Relaxed structures: GeSiN2O

A uniaxial stress strained GeSiN2O along [100]. Positive strain is tensile. Indices refer to the conventional cell of the ordered crystal (Cm). The atoms and the rest of the lattice relaxed, so that the only stress is the imposed one.

GeSiN2O (Cm), -2% uniaxial strain along [100], relaxed in PBE (VASP):
{"group": "Cm", "cell": {"a": 5.559, "b": 9.22, "c": 5.039, "beta": 90.52}, "sites": [["Ge", "4b", 0.3477, 0.3239, 0.225], ["N", "4b", 0.1402, 0.1988, 0.391], ["N", "4b", 0.3878, 0.276, 0.8715], ["O", "2a", 0.202, 0, 0.8022], ["O", "2a", 0.2276, 0.5, 0.2784], ["Si", "4b", 0.1594, 0.1722, 0.7295]]}

GeSiN2O (Cm), -3% uniaxial strain along [100], relaxed in PBE (VASP):
{"group": "Cm", "cell": {"a": 5.502, "b": 9.245, "c": 5.04, "beta": 90.55}, "sites": [["Ge", "4b", 0.3459, 0.3249, 0.225], ["N", "4b", 0.1412, 0.1974, 0.3908], ["N", "4b", 0.3871, 0.2778, 0.8715], ["O", "2a", 0.2069, 0, 0.8024], ["O", "2a", 0.2228, 0.5, 0.279], ["Si", "4b", 0.161, 0.1714, 0.7293]]}

GeSiN2O (Cm), -3% uniaxial strain along [100], other dimensions held, relaxed in PBE (VASP):
{"group": "Cm", "cell": {"a": 5.502, "b": 9.168, "c": 5.034, "beta": 90.52}, "sites": [["Ge", "4b", 0.3458, 0.3247, 0.2247], ["N", "4b", 0.1413, 0.1962, 0.39], ["N", "4b", 0.3864, 0.2792, 0.8705], ["O", "2a", 0.2111, 0, 0.8055], ["O", "2a", 0.2196, 0.5, 0.2809], ["Si", "4b", 0.1611, 0.1715, 0.7289]]}
